Relaxed structures: YNi

The outermost plane of Ni on both faces of a (001) film of YNi was replaced by Al, Si or Cr. The film has 16 atoms in its cell. They relaxed, at the in-plane lattice that an earlier step gave it.

A (001) film of YNi, about 11 Å thick, relaxed in PBEsol:
16
Lattice="7.0641 0 0 0 4.0579 0 0 0 22.5308" pbc="T T F"
Y 2.038 3.043 6.51
Ni 0.322 1.014 6.817
Y 4.813 1.014 7.901
Ni 6.802 3.043 7.998
Ni 3.326 3.043 9.128
Y 1.305 1.014 9.21
Ni 3.838 1.014 10.493
Y 5.813 3.043 10.64
Y 2.281 3.043 11.891
Ni 0.306 1.014 12.038
Y 4.837 1.014 13.32
Ni 6.858 3.043 13.403
Ni 3.27 3.043 14.533
Y 1.28 1.014 14.629
Ni 3.854 1.014 15.713
Y 5.57 3.043 16.021

A (001) film of YNi, about 11 Å thick, with Al for the outermost Ni, relaxed in PBEsol:
16
Lattice="7.0641 0 0 0 4.0579 0 0 0 22.5111" pbc="T T F"
Al 0.113 1.014 6.243
Y 2.276 3.043 6.566
Ni 6.829 3.043 7.519
Y 4.819 1.014 8.005
Y 1.303 1.014 9.171
Ni 3.306 3.043 9.183
Ni 3.815 1.014 10.572
Y 5.796 3.043 10.633
Ni 0.283 1.014 11.94
Y 2.264 3.043 11.879
Y 4.835 1.014 13.341
Ni 6.838 3.043 13.329
Y 1.287 1.014 14.506
Ni 3.297 3.043 14.992
Y 5.808 3.043 15.945
Al 3.646 1.014 16.268

A (001) film of YNi, about 11 Å thick, with Si for the outermost Ni, relaxed in PBEsol:
16
Lattice="7.0641 0 0 0 4.0579 0 0 0 22.5111" pbc="T T F"
Si 0.194 1.014 6.539
Y 2.144 3.043 6.527
Ni 6.755 3.043 7.515
Y 4.827 1.014 7.962
Y 1.337 1.014 9.21
Ni 3.322 3.043 9.191
Ni 3.854 1.014 10.568
Y 5.824 3.043 10.61
Ni 0.322 1.014 11.943
Y 2.292 3.043 11.901
Y 4.869 1.014 13.301
Ni 6.854 3.043 13.321
Y 1.294 1.014 14.549
Ni 3.223 3.043 14.996
Si 3.726 1.014 15.972
Y 5.676 3.043 15.984

A (001) film of YNi, about 11 Å thick, with Cr for the outermost Ni, spin-polarized, relaxed in PBEsol:
16
Lattice="7.0641 0 0 0 4.0579 0 0 0 22.5111" pbc="T T F"
Cr 0.153 1.014 6.301
Y 2.331 3.043 6.527
Ni 6.889 3.043 7.744
Y 4.798 1.014 8.041
Y 1.259 1.014 9.119
Ni 3.279 3.043 9.168
Ni 3.776 1.014 10.571
Y 5.771 3.043 10.661
Y 2.239 3.043 11.85
Ni 0.244 1.014 11.94
Ni 6.811 3.043 13.343
Y 4.791 1.014 13.392
Y 1.266 1.014 14.471
Ni 3.357 3.043 14.767
Y 5.863 3.043 15.984
Cr 3.685 1.014 16.21
